Relaxed structures: MnCo2Al

One point defect at a time was put into MnCo2Al: Al vacancy; Co-on-Al antisite; Co vacancy. The perfect cell has 32 atoms. Its lattice was held, and the atoms relaxed.

MnCo2Al (P4/mmm), spin-polarized, relaxed in r2SCAN:
{"group": "P4/mmm", "cell": {"a": 3.991, "c": 2.852}, "sites": [["Al", "1c", 0.5, 0.5, 0], ["Co", "2e", 0, 0.5, 0.5], ["Mn", "1a", 0, 0, 0]]}

A neutral Al vacancy in MnCo2Al (P4/mmm), 32-atom cell, spin-polarized, relaxed in r2SCAN:
{"group": "I4/mmm", "cell": {"a": 7.982, "c": 11.406}, "sites": [["Al", "2a", 0, 0, 0], ["Al", "4c", 0, 0.5, 0], ["Al", "4d", 0, 0.5, 0.25], ["Al", "4e", 0, 0, 0.2449], ["Co", "16n", 0, 0.236, 0.383], ["Co", "16n", 0, 0.252, 0.1256], ["Mn", "8f", 0.25, 0.25, 0.25], ["Mn", "8h", 0.2432, 0.2432, 0]]}

A neutral Al vacancy in MnCo2Al (P4/mmm), 32-atom cell, spin-polarized, relaxed in PBEsol:
{"group": "I4/mmm", "cell": {"a": 7.912, "c": 11.381}, "sites": [["Al", "2a", 0, 0, 0], ["Al", "4c", 0, 0.5, 0], ["Al", "4d", 0, 0.5, 0.25], ["Al", "4e", 0, 0, 0.2524], ["Co", "16n", 0, 0.2464, 0.3779], ["Co", "16n", 0, 0.2491, 0.1243], ["Mn", "8f", 0.25, 0.25, 0.25], ["Mn", "8h", 0.2479, 0.2479, 0.5]]}

A neutral Co-on-Al antisite in MnCo2Al (P4/mmm), 32-atom cell, spin-polarized, relaxed in r2SCAN:
{"group": "I4/mmm", "cell": {"a": 7.982, "c": 11.406}, "sites": [["Al", "2a", 0, 0, 0], ["Al", "4c", 0, 0.5, 0], ["Al", "4d", 0, 0.5, 0.25], ["Al", "4e", 0, 0, 0.249], ["Co", "2b", 0, 0, 0.5], ["Co", "16n", 0, 0.2458, 0.3775], ["Co", "16n", 0, 0.2503, 0.1251], ["Mn", "8f", 0.25, 0.25, 0.25], ["Mn", "8h", 0.2474, 0.2474, 0]]}

A neutral Co-on-Al antisite in MnCo2Al (P4/mmm), 32-atom cell, spin-polarized, relaxed in PBEsol:
{"group": "I4/mmm", "cell": {"a": 7.912, "c": 11.381}, "sites": [["Al", "2a", 0, 0, 0], ["Al", "4c", 0, 0.5, 0], ["Al", "4d", 0, 0.5, 0.25], ["Al", "4e", 0, 0, 0.2503], ["Co", "2b", 0, 0, 0.5], ["Co", "16n", 0, 0.2468, 0.377], ["Co", "16n", 0, 0.2503, 0.125], ["Mn", "8f", 0.25, 0.25, 0.25], ["Mn", "8h", 0.2488, 0.2488, 0]]}

A neutral Co vacancy in MnCo2Al (P4/mmm), 32-atom cell, spin-polarized, relaxed in r2SCAN:
{"group": "Immm", "cell": {"a": 7.982, "b": 7.982, "c": 11.406}, "sites": [["Al", "8l", 0, 0.2501, 0.126], ["Al", "8l", 0, 0.2506, 0.3756], ["Co", "2b", 0, 0.5, 0.5], ["Co", "2c", 0, 0, 0.5], ["Co", "2d", 0, 0.5, 0], ["Co", "4i", 0, 0, 0.2533], ["Co", "4j", 0, 0.5, 0.2511], ["Co", "8k", 0.25, 0.25, 0.25], ["Co", "8n", 0.249, 0.2539, 0], ["Mn", "8m", 0.2484, 0.5, 0.1261], ["Mn", "8m", 0.2485, 0, 0.1253]]}

A neutral Co vacancy in MnCo2Al (P4/mmm), 32-atom cell, spin-polarized, relaxed in PBEsol:
{"group": "Immm", "cell": {"a": 7.912, "b": 7.912, "c": 11.381}, "sites": [["Al", "8l", 0, 0.2407, 0.1211], ["Al", "8l", 0, 0.2509, 0.3744], ["Co", "2b", 0, 0.5, 0.5], ["Co", "2c", 0, 0, 0.5], ["Co", "2d", 0, 0.5, 0], ["Co", "4i", 0, 0, 0.2541], ["Co", "4j", 0, 0.5, 0.2494], ["Co", "8k", 0.25, 0.25, 0.25], ["Co", "8n", 0.2461, 0.2472, 0.5], ["Mn", "8m", 0.2438, 0, 0.1213], ["Mn", "8m", 0.2484, 0.5, 0.1257]]}
